TiNbRu (I4mm)

TiNbRu was derived from Ta2Ru (I4/mmm) by replacing 50% of the Ta by Nb in an ordered pattern, then replacing Ta by Ti.

Method
r2SCAN: meta-GGA DFT (our DFT code), gave the structure
HSE06: hybrid DFT (our DFT code), relaxed for itself
PBEsol: plane-wave DFT (our DFT code), relaxed for itself
RPA@r2SCAN: random-phase approximation (VASP), at the r2SCAN geometry

Computing times, on virtual CPUs of a shared Intel Xeon server
Method | k-points | One run
r2SCAN (our DFT code) | 12×12×12 | 66 s on 1 CPU
PBEsol (our DFT code) | 12×12×12 | 89 s on 1 CPU
mBEEF (VASP) | 12×12×12 | not given
r2SCAN+SOC (our DFT code) | 12×12×12 | 2.9 min on 1 CPU
HSE06 (our DFT code) | 10×10×10 | 53 s on 4 CPUs
RPA@r2SCAN (VASP) | n/a | not given
One run is the wall time to compute the 3-atom cell from scratch, at fixed geometry with those k-points, plus any analysis of its bands, orbitals and charges, which differs between methods. The RPA's time for a cell covers about twenty starts of its program, on the primitive cell and several k-meshes, which count as one run.

The RPA's numerical error is about 5 meV per atom in a crystal with a clear gap and 15 in one without, or at times three times that, so it doesn't resolve smaller differences. The Fermi velocity is from interpolated bands, which at times puts it 10 to 20% too low. HSE06 tends to make a metal's bands too wide and its moments too large, so a GGA is often nearer to measurement. The density of states is a broadened average over interpolated bands, and can be 20% or more from the value at the Fermi level itself.

Structure
The crystal is tetragonal (I4mm). Its primitive cell in extended XYZ format, in Å:
3
Lattice="0 -3.112 0 3.112 0 0 1.556 -1.556 4.8911" pbc="T T T"
Ru 3.112 -3.112 0.019
Nb 3.112 -3.112 3.321
Ti 1.556 -1.556 1.552

Properties
Property | r2SCAN | HSE06 | PBEsol | RPA@r2SCAN
Formation energy (eV/atom) | −0.478 | −0.580 | −0.420 | −0.426
Volume per atom (Å³) | 15.79 | 15.59 | 15.43 | n/a
Bulk modulus (GPa) | n/a | 216 | 209 | n/a
Density of states at E_F (states/eV per atom) | 0.37 | 0.29 | 0.42 | n/a
Shear modulus (GPa) | n/a | 116 | 101 | n/a
Debye temperature from elasticity (K) | n/a | 488 | 455 | n/a
Highest phonon at Γ (cm⁻¹) | 314 | n/a | 308 | n/a
Mean Fermi velocity (10⁵ m/s) | 6.0 | 7.2 | 5.8 | n/a

It has no band gap in r2SCAN, and the states at the Fermi level are mainly Nb d and Ti d. It has none in HSE06 either.

Stability
At 0 K, r2SCAN finds no imaginary vibration at the zone centre.